Relaxed structures: InGaO3

In InGaO3, one Ga atom in 8 was replaced by Al or Ge. All runs used one cell of 40 atoms, in which the atoms and the lattice relaxed.

Al substituting for Ga in InGaO3 (R3c), 1 in 8, relaxed in PBEsol (VASP):
{"group": "R3", "cell": {"a": 10.507, "c": 13.76}, "sites": [["Al", "3a", 0, 0, 0.6486], ["Ga", "3a", 0, 0, 0.1456], ["Ga", "9b", 0.1665, 0.3334, 0.9792], ["Ga", "9b", 0.1666, 0.3342, 0.4788], ["In", "3a", 0, 0, 0.3643], ["In", "3a", 0, 0, 0.8647], ["In", "9b", 0.0016, 0.5007, 0.3638], ["In", "9b", 0.1672, 0.8314, 0.1981], ["O", "9b", 0.0272, 0.8578, 0.5816], ["O", "9b", 0.0274, 0.176, 0.0801], ["O", "9b", 0.0279, 0.6754, 0.0806], ["O", "9b", 0.0286, 0.353, 0.5791], ["O", "9b", 0.147, 0.4718, 0.0796], ["O", "9b", 0.1475, 0.6762, 0.58], ["O", "9b", 0.1552, 0.0202, 0.7444], ["O", "9b", 0.1577, 0.1398, 0.247]]}

Ge substituting for Ga in InGaO3 (R3c), 1 in 8, relaxed in PBEsol (VASP):
{"group": "R3", "cell": {"a": 10.573, "c": 13.835}, "sites": [["Ga", "3a", 0, 0, 0.1453], ["Ga", "9b", 0.1661, 0.3348, 0.9776], ["Ga", "9b", 0.1666, 0.3367, 0.4766], ["Ge", "3a", 0, 0, 0.6506], ["In", "3a", 0, 0, 0.3632], ["In", "3a", 0, 0, 0.8708], ["In", "9b", 0.1664, 0.83, 0.6973], ["In", "9b", 0.1668, 0.3338, 0.1963], ["O", "9b", 0.0225, 0.8562, 0.5854], ["O", "9b", 0.0291, 0.6743, 0.0813], ["O", "9b", 0.0292, 0.176, 0.0786], ["O", "9b", 0.0301, 0.352, 0.5785], ["O", "9b", 0.1457, 0.6766, 0.5795], ["O", "9b", 0.1464, 0.4722, 0.0795], ["O", "9b", 0.1507, 0.0135, 0.7465], ["O", "9b", 0.1576, 0.1389, 0.246]]}
